Relaxed structures: Pt2SbSe3

In Pt2SbSe3, one Sb atom in 6 was replaced by Mn, As or In. All runs used one cell of 36 atoms, in which the atoms and the lattice relaxed.

Pt2SbSe3 (P-3), relaxed in r2SCAN (our DFT code):
{"group": "P-3", "cell": {"a": 7.684, "c": 5.045}, "sites": [["Pt", "1a", 0, 0, 0], ["Pt", "3e", 0, 0.5, 0], ["Sb", "2d", "1/3", "2/3", 0.6845], ["Se", "6g", 0.1721, 0.3444, 0.2417]]}

Pt2SbSe3 (P-3), relaxed in PBEsol (our DFT code):
{"group": "P-3", "cell": {"a": 7.653, "c": 4.904}, "sites": [["Pt", "1a", 0, 0, 0], ["Pt", "3e", 0, 0.5, 0], ["Sb", "2d", "1/3", "2/3", 0.6803], ["Se", "6g", 0.1712, 0.3426, 0.2469]]}

Pt2SbSe3 (P-3), relaxed in SG4 (VASP):
{"group": "P-3", "cell": {"a": 7.634, "c": 4.859}, "sites": [["Pt", "1a", 0, 0, 0], ["Pt", "3e", 0, 0.5, 0], ["Sb", "2d", "1/3", "2/3", 0.3211], ["Se", "6g", 0.171, 0.8288, 0.7505]]}

Mn substituting for Sb in Pt2SbSe3 (P-3), 1 in 6, spin-polarized, relaxed in r2SCAN (our DFT code):
{"group": "R3", "cell": {"a": 13.255, "c": 15.133}, "sites": [["Mn", "3a", 0, 0, 0.1169], ["Pt", "9b", 0.0011, 0.3341, 0.9981], ["Pt", "9b", 0.0012, 0.8335, 0.6649], ["Pt", "9b", 0.002, 0.8331, 0.3335], ["Pt", "9b", 0.1646, 0.1617, 0.0027], ["Sb", "3a", 0, 0, 0.4408], ["Sb", "3a", 0, 0, 0.7696], ["Sb", "9b", 0.0002, 0.6631, 0.8929], ["Se", "9b", 0.0023, 0.1616, 0.9215], ["Se", "9b", 0.0027, 0.5134, 0.7508], ["Se", "9b", 0.1579, 0.0015, 0.2508], ["Se", "9b", 0.1605, 0.0009, 0.5836], ["Se", "9b", 0.1643, 0.8291, 0.4126], ["Se", "9b", 0.1668, 0.8325, 0.7461]]}

Mn substituting for Sb in Pt2SbSe3 (P-3), 1 in 6, spin-polarized, relaxed in PBEsol (our DFT code):
{"group": "R3", "cell": {"a": 13.181, "c": 14.708}, "sites": [["Mn", "3a", 0, 0, 0.4493], ["Pt", "9b", 0, 0.8325, 0.666], ["Pt", "9b", 0.0018, 0.8333, 0.9995], ["Pt", "9b", 0.0019, 0.3349, 0.3318], ["Pt", "9b", 0.1628, 0.1612, 0.3359], ["Sb", "3a", 0, 0, 0.1056], ["Sb", "3a", 0, 0, 0.7735], ["Sb", "9b", 0, 0.6667, 0.5596], ["Se", "9b", 0.0014, 0.162, 0.2519], ["Se", "9b", 0.0026, 0.5088, 0.0844], ["Se", "9b", 0.1576, 0, 0.5804], ["Se", "9b", 0.1627, 0.829, 0.7484], ["Se", "9b", 0.1628, 0.0015, 0.9168], ["Se", "9b", 0.1669, 0.8313, 0.0825]]}

As substituting for Sb in Pt2SbSe3 (P-3), 1 in 6, relaxed in r2SCAN (our DFT code):
{"group": "R3", "cell": {"a": 13.274, "c": 15.086}, "sites": [["As", "3a", 0, 0, 0.0925], ["Pt", "9b", 0.0004, 0.332, 0.3332], ["Pt", "9b", 0.0021, 0.834, 0.6676], ["Pt", "9b", 0.1638, 0.1634, 0.0001], ["Pt", "9b", 0.1672, 0.6682, 0.0004], ["Sb", "3a", 0, 0, 0.4379], ["Sb", "3a", 0, 0, 0.7738], ["Sb", "9b", 0.0032, 0.668, 0.563], ["Se", "9b", 0.0001, 0.5087, 0.0824], ["Se", "9b", 0.0006, 0.161, 0.9175], ["Se", "9b", 0.0013, 0.1621, 0.2527], ["Se", "9b", 0.0019, 0.5051, 0.7475], ["Se", "9b", 0.1623, 0.0019, 0.5867], ["Se", "9b", 0.1652, 0.8296, 0.7473]]}

As substituting for Sb in Pt2SbSe3 (P-3), 1 in 6, relaxed in PBEsol (our DFT code):
{"group": "R3", "cell": {"a": 13.222, "c": 14.616}, "sites": [["As", "3a", 0, 0, 0.4311], ["Pt", "9b", 0.0002, 0.3316, 0.6662], ["Pt", "9b", 0.0015, 0.8338, 0.0005], ["Pt", "9b", 0.164, 0.1636, 0.3354], ["Pt", "9b", 0.1671, 0.166, 0.666], ["Sb", "3a", 0, 0, 0.1075], ["Sb", "3a", 0, 0, 0.7725], ["Sb", "9b", 0.0033, 0.6672, 0.895], ["Se", "9b", 0.0004, 0.5064, 0.4163], ["Se", "9b", 0.0005, 0.5041, 0.0832], ["Se", "9b", 0.0006, 0.1621, 0.2509], ["Se", "9b", 0.0009, 0.1615, 0.5819], ["Se", "9b", 0.1631, 0.0014, 0.9175], ["Se", "9b", 0.1651, 0.8305, 0.0833]]}

In substituting for Sb in Pt2SbSe3 (P-3), 1 in 6, relaxed in r2SCAN (our DFT code):
{"group": "R3", "cell": {"a": 13.245, "c": 15.333}, "sites": [["In", "3a", 0, 0, 0.1169], ["Pt", "9b", 0.0001, 0.3332, 0.6659], ["Pt", "9b", 0.0002, 0.8319, 0.3352], ["Pt", "9b", 0.0011, 0.8331, 0.6656], ["Pt", "9b", 0.1644, 0.1631, 0.9982], ["Sb", "3a", 0, 0, 0.44], ["Sb", "3a", 0, 0, 0.7696], ["Sb", "9b", 0.0004, 0.664, 0.8948], ["Se", "9b", 0.0002, 0.1599, 0.2556], ["Se", "9b", 0.001, 0.1626, 0.9166], ["Se", "9b", 0.0049, 0.5105, 0.7483], ["Se", "9b", 0.1615, 0.0011, 0.5858], ["Se", "9b", 0.1628, 0.8276, 0.4138], ["Se", "9b", 0.166, 0.8295, 0.7447]]}

In substituting for Sb in Pt2SbSe3 (P-3), 1 in 6, relaxed in PBEsol (our DFT code):
{"group": "R3", "cell": {"a": 13.19, "c": 14.895}, "sites": [["In", "3a", 0, 0, 0.4494], ["Pt", "9b", 0, 0.3332, 0.9996], ["Pt", "9b", 0.0011, 0.8329, 0.9995], ["Pt", "9b", 0.1642, 0.1633, 0.3307], ["Pt", "9b", 0.1652, 0.6669, 0.3354], ["Sb", "3a", 0, 0, 0.1051], ["Sb", "3a", 0, 0, 0.7743], ["Sb", "9b", 0.0004, 0.6644, 0.2264], ["Se", "9b", 0.0004, 0.1612, 0.5874], ["Se", "9b", 0.0007, 0.1633, 0.2476], ["Se", "9b", 0.005, 0.5088, 0.0827], ["Se", "9b", 0.1624, 0.001, 0.918], ["Se", "9b", 0.1632, 0.8282, 0.7495], ["Se", "9b", 0.1659, 0.8291, 0.0802]]}

In substituting for Sb in Pt2SbSe3 (P-3), 1 in 6, relaxed in SG4 (VASP):
{"group": "R3", "cell": {"a": 13.161, "c": 14.75}, "sites": [["In", "3a", 0, 0, 0.45], ["Pt", "9b", 0, 0.3332, 0.9996], ["Pt", "9b", 0.0013, 0.8328, 0.9996], ["Pt", "9b", 0.1638, 0.163, 0.3303], ["Pt", "9b", 0.1653, 0.6672, 0.3357], ["Sb", "3a", 0, 0, 0.1056], ["Sb", "3a", 0, 0, 0.7749], ["Sb", "9b", 0.0005, 0.6648, 0.2259], ["Se", "9b", 0.0006, 0.1636, 0.2461], ["Se", "9b", 0.0007, 0.1615, 0.587], ["Se", "9b", 0.0056, 0.5085, 0.0834], ["Se", "9b", 0.1626, 0.0011, 0.9173], ["Se", "9b", 0.1631, 0.8281, 0.7507], ["Se", "9b", 0.1661, 0.8288, 0.081]]}
